Crystal record: Mn5FeO8 (Cm)

The starting structure is that of Mn2Cr3FeO8 (R-3m), with Cr replaced by Mn.

VASP relaxed the atoms and the lattice in PBE+U, with PBE PAW potentials (O, Mn_pv, Fe_pv), a 520 eV cutoff, Gaussian smearing of 0.05 eV, U = 3.9 eV on Mn d, U = 5.3 eV on Fe d and 5×5×5 k-points along the computed cell's own vectors. r2SCAN was run once at that geometry, with no U, from the same starting spins. The spins are collinear and spin–orbit coupling is left out, so no moment has an orbital part. An atom's moment is the part within a sphere round it, so the atoms' moments needn't add up to the cell's. In a test, such moments on V to Ni lay typically 0.2 to 0.4 μB from measured ordered moments. In a test, a search of spin orders like the one below ended with antiparallel spins for three in four known antiferromagnets, and with parallel ones for seven in eight ferromagnets.

Computing times, on virtual CPUs of a shared Intel Xeon server
Method | k-points | Work | Runs | Total CPU time
PBE+U (VASP) | 5×5×5 | 1 cell of 14 atoms, relaxed | 17 | 2.8 h
r2SCAN (VASP) | 5×5×5 | 1 cell of 14 atoms, fixed geometry | 1 | 39 min
A total includes any relaxation, mostly from another method's geometry, and further runs for band edges, spin states, other properties or references, whose cells and meshes can differ.

A machine-learned potential finds that the relaxed structure, once disturbed, distorts and gains about 35 meV per atom or more. The relaxed crystal lies within 0.1 Å of the higher symmetry C2/m. In a test of crystals so near a higher symmetry, about one in twenty had stopped over 1 meV per atom short of its minimum. The PBE+U formation energy is against the pure elements, each relaxed by the same method but with no U on Mn or Fe. It includes the fitted corrections of Wang et al. (2021) that the Materials Project uses: −0.687 eV for each O, −1.668 eV for each Mn and −2.256 eV for each Fe. In a test on known compounds, such values lay typically 0.05 eV per atom from measured enthalpies, and over 0.18 in one case of ten. It doesn't show whether the crystal is stable against other compounds.

The crystal is monoclinic, Cm (No. 8), with a = 10.617 Å, b = 6.130 Å, c = 6.085 Å, β = 124.7°. These and the sites are of the conventional cell, and the computed one has 14 atoms.

Element | Site | Position | Spin moment in PBE+U (μB) | Spin moment in r2SCAN (μB)
O | 2a | 0.2598, 0, 0.7089 | 0.10 | 0.08
O | 2a | 0.7403, 0, 0.2882 | 0.11 | 0.07
O | 4b | 0.0189, 0.2204, 0.2837 | 0.07 | 0.10
O | 2a | 0.2252, 0, 0.2208 | 0.04 | 0.06
O | 4b | 0.4816, 0.2789, 0.7189 | 0.07 | 0.07
O | 2a | 0.7750, 0, 0.7813 | 0.03 | 0.03
Mn | 4b | 0.2499, 0.2492, 0.4987 | −3.88 | −3.75
Mn | 2a | 0.0010, 0, 0.5018 | 3.87 | 3.74
Mn | 2a | 0.6196, 0, 0.8719 | −4.54 | −4.39
Mn | 2a | 0.3794, 0, 0.1257 | 4.57 | 4.44
Fe | 2a | 0.9987, 0, 0.9989 | 4.28 | 4.08

Net spin moment of the 14-atom cell: PBE+U gives 1.00 μB, r2SCAN gives 0.99 μB
Formation energy: PBE+U gives −1.965 eV/atom
Volume: PBE+U gives 11.62 Å³ per atom

In PBE+U the state given has antiparallel spins that don't cancel, and a gap at the computed k-points. Its spins started with sizes of 5 μB on Mn and 5 μB on Fe. The crystal was first relaxed from a start with parallel spins, and two other patterns of signs were then tried at that geometry. The lower lay 14 meV per atom of Fe or Mn below the first state, so it was relaxed in its turn and is the one given. The first had parallel spins, with a net moment of 27.00 μB for this cell. An order that wasn't tried may lie lower. The relaxation kept the symmetry of the atoms and their starting spins. Any distortions of under 0.02 Å were then averaged out. The crystal started in the space group R-3m and ended in Cm. That change may belong to this one state at 0 K, and need not be seen in a sample.